Relaxed structures: La3PSe2

One point defect at a time was put into La3PSe2: P vacancy; P-on-Se antisite; La vacancy (site 1 of 2). The perfect cell has 30 atoms. Its lattice was held, and the atoms relaxed.

La3PSe2 (Immm), relaxed in PBEsol:
{"group": "Immm", "cell": {"a": 4.236, "b": 5.997, "c": 12.788}, "sites": [["La", "2a", 0, 0, 0], ["La", "4i", 0, 0, 0.3423], ["P", "2d", 0, 0.5, 0], ["Se", "4j", 0, 0.5, 0.3312]]}

A neutral P vacancy in La3PSe2 (Immm), 30-atom cell, relaxed in r2SCAN:
{"group": "C2/m", "cell": {"a": 14.241, "b": 12.993, "c": 10.521, "beta": 119.39}, "sites": [["La", "2c", 0, 0, 0.5], ["La", "4h", 0, 0.3407, 0.5], ["La", "4i", 0.0996, 0.5, 0.9007], ["La", "4i", 0.2088, 0, 0.3127], ["La", "8j", 0.1033, 0.1608, 0.8958], ["La", "8j", 0.2007, 0.3429, 0.3], ["P", "4i", 0.0987, 0.5, 0.3986], ["P", "4i", 0.1999, 0, 0.8006], ["Se", "4g", 0, 0.3284, 0], ["Se", "8j", 0.1006, 0.168, 0.3989], ["Se", "8j", 0.2012, 0.3319, 0.8008]]}

A neutral P vacancy in La3PSe2 (Immm), 30-atom cell, relaxed in PBEsol:
{"group": "C2/m", "cell": {"a": 14.051, "b": 12.788, "c": 10.379, "beta": 119.44}, "sites": [["La", "2c", 0, 0, 0.5], ["La", "4h", 0, 0.3393, 0.5], ["La", "4i", 0.0995, 0.5, 0.9007], ["La", "4i", 0.2088, 0, 0.312], ["La", "8j", 0.103, 0.162, 0.896], ["La", "8j", 0.2006, 0.3414, 0.3001], ["P", "4i", 0.099, 0.5, 0.399], ["P", "4i", 0.1999, 0, 0.8006], ["Se", "4g", 0, 0.3288, 0], ["Se", "8j", 0.1006, 0.1676, 0.3989], ["Se", "8j", 0.2009, 0.3319, 0.8011]]}

A neutral P-on-Se antisite in La3PSe2 (Immm), 30-atom cell, relaxed in r2SCAN:
30
Lattice="-6.4382 -3.0414 -6.4964 -6.4382 -3.0414 6.4964 -8.5843 6.0827 0" pbc="T T T"
La -8.587 0.002 -4.47
La -12.872 -0.083 -4.446
Se -8.571 -3.04 -4.304
Se -12.877 3.025 -4.3
Se -15.027 0.008 -2.191
Se -10.711 0.009 -2.178
Se -6.438 0 -2.203
La -10.789 -3.038 -2.11
La -6.438 -3.036 -2.029
La -10.73 3.041 -2.036
La -12.874 -6.078 -0.002
P -8.599 -3.053 -0.014
P -17.154 -3.03 -0.014
P -12.876 -3.041 0.001
La -17.169 0 0.003
La -12.879 -0.005 -0.002
P -12.874 3.033 -0.001
P -8.587 3.049 -0.001
La -8.525 -0.003 0.063
La -4.351 0.003 0.063
La -10.727 -3.043 2.026
La -10.73 3.041 2.036
La -6.443 -2.958 2.05
Se -15.022 0.016 2.196
Se -10.744 -0.001 2.192
P -6.438 0 2.189
Se -8.604 -3.05 4.318
Se -12.872 3.034 4.306
La -8.526 -0.003 4.386
La -12.876 -0.005 4.467

A neutral P-on-Se antisite in La3PSe2 (Immm), 30-atom cell, relaxed in PBEsol:
30
Lattice="-6.3537 -2.9985 -6.3942 -6.3537 -2.9985 6.3942 -8.4715 5.997 0" pbc="T T T"
La -12.701 -0.073 -4.363
La -8.474 0.003 -4.381
Se -8.462 -2.997 -4.238
Se -12.707 2.982 -4.235
Se -14.827 0.006 -2.157
Se -6.354 0 -2.164
La -10.641 -2.996 -2.083
Se -10.571 0.007 -2.142
La -6.354 -2.995 -2.015
La -10.589 2.999 -2.019
La -12.705 -5.993 -0.001
P -16.928 -2.989 -0.014
P -12.707 -2.999 0.003
P -8.486 -3.008 -0.014
La -16.943 0 0.001
La -12.71 -0.004 -0.001
P -12.706 2.991 0
P -8.473 3.006 0
La -8.42 -0.003 0.056
La -4.287 0.003 0.056
La -10.587 -3.001 2.013
La -6.36 -2.926 2.031
La -10.589 2.999 2.021
Se -14.825 0.017 2.16
Se -10.599 -0.001 2.156
P -6.354 0 2.154
Se -12.706 2.993 4.238
Se -8.49 -3.005 4.252
La -8.42 -0.003 4.311
La -12.707 -0.004 4.379

A neutral La vacancy (site 1 of 2) in La3PSe2 (Immm), 30-atom cell, relaxed in r2SCAN:
{"group": "C2/m", "cell": {"a": 14.241, "b": 12.993, "c": 10.521, "beta": 119.39}, "sites": [["La", "4g", 0, 0.341, 0], ["La", "4i", 0.0948, 0.5, 0.3934], ["La", "4i", 0.1981, 0, 0.8017], ["La", "8j", 0.0998, 0.1559, 0.3968], ["La", "8j", 0.2041, 0.3449, 0.8019], ["P", "2c", 0, 0, 0.5], ["P", "4i", 0.1027, 0.5, 0.9029], ["P", "4i", 0.2101, 0, 0.3176], ["Se", "4h", 0, 0.33, 0.5], ["Se", "8j", 0.1012, 0.1714, 0.8976], ["Se", "8j", 0.2005, 0.3315, 0.3]]}

A neutral La vacancy (site 1 of 2) in La3PSe2 (Immm), 30-atom cell, relaxed in PBEsol:
{"group": "C2/m", "cell": {"a": 14.051, "b": 12.788, "c": 10.379, "beta": 119.44}, "sites": [["La", "4g", 0, 0.3398, 0], ["La", "4i", 0.0951, 0.5, 0.3938], ["La", "4i", 0.1981, 0, 0.8011], ["La", "8j", 0.0999, 0.1573, 0.3971], ["La", "8j", 0.2035, 0.3434, 0.8017], ["P", "2c", 0, 0, 0.5], ["P", "4i", 0.1025, 0.5, 0.903], ["P", "4i", 0.2098, 0, 0.3166], ["Se", "4h", 0, 0.3301, 0.5], ["Se", "8j", 0.1006, 0.17, 0.8985], ["Se", "8j", 0.2006, 0.3317, 0.3]]}
